Hexagonal BaZnGe from first principles

This crystal was derived from BaAuGe (P-6m2; itself a constructed crystal) by replacing Au by Zn.

The geometry is from r2SCAN (our DFT code, 500 eV cutoff) under symmetry constraints. Values from PBEsol (our DFT code) follow a separate relaxation.

Computing times, on virtual CPUs of a shared AMD EPYC server
Method | k-points | One run
r2SCAN (our DFT code) | 9×9×7 | 32 s on 1 CPU
PBEsol (our DFT code) | 9×9×7 | 18 s on 1 CPU
OFR2 (VASP) | 9×9×7 | not given
SCAN (GPAW) | 9×9×7 | not given
HSE06 (our DFT code) | 7×7×6 | 44 s on 2 CPUs
One run is the wall time to compute the 3-atom cell from scratch, at fixed geometry with those k-points, plus any analysis of its bands, orbitals and charges, which differs between methods.

The plasma energy is the unscreened one, from the bands' slopes on the Fermi surface, which was sampled on a fine grid of its own, and not on the k-mesh. It is not the plasmon's energy, which is shifted by transitions between bands. Among metals that have been measured, Drude fits to optical data mostly come within 10% of such values for simple and noble metals. They are up to about 40% lower for transition metals and their compounds, and lower still for strongly correlated ones. The mean over directions is a root mean square. The product ρλ of resistivity and mean free path follows from the Fermi surface alone, which was sampled on a fine grid of its own, and not on the k-mesh. It assumes one mean free path λ for all electrons, and gives neither ρ nor λ by itself. The smaller it is, the less resistivity a thin film's or wire's surfaces add. As a guide to real films it is rough: among metals that have been measured, fits to resistivity against thickness match it for some, and are larger for most, at times tenfold. The mean over directions is a harmonic one.

data_BaZnGe
_symmetry_space_group_name_H-M 'P-6m2'
_symmetry_Int_Tables_number 187
_cell_length_a 4.4
_cell_length_b 4.4
_cell_length_c 4.918
_cell_angle_alpha 90
_cell_angle_beta 90
_cell_angle_gamma 120
loop_
_atom_site_label
_atom_site_fract_x
_atom_site_fract_y
_atom_site_fract_z
Ge1 0.6667 0.3333 0.5
Ba1 0 0 0
Zn1 0.3333 0.6667 0.5

Property | Method and value
Formation energy (eV/atom) | r2SCAN gives −0.588, PBEsol gives −0.508
Volume per atom (Å³) | r2SCAN gives 27.48, PBEsol gives 26.46
Drude plasma energy (mean over directions), in eV | PBEsol gives 1.52
Resistivity times mean free path, ρλ (mean over directions), in 10⁻¹⁶ Ω m² | PBEsol gives 71.7

It has no band gap in r2SCAN, and the states at the Fermi level are mainly Ba d, Zn p and Ge p. It has none in HSE06 either.

A sample of this composition has been made, with a cell that fits P63/mmc (Kurumaji et al., 2022).

At 0 K, r2SCAN finds no imaginary vibration in a supercell of 144 atoms.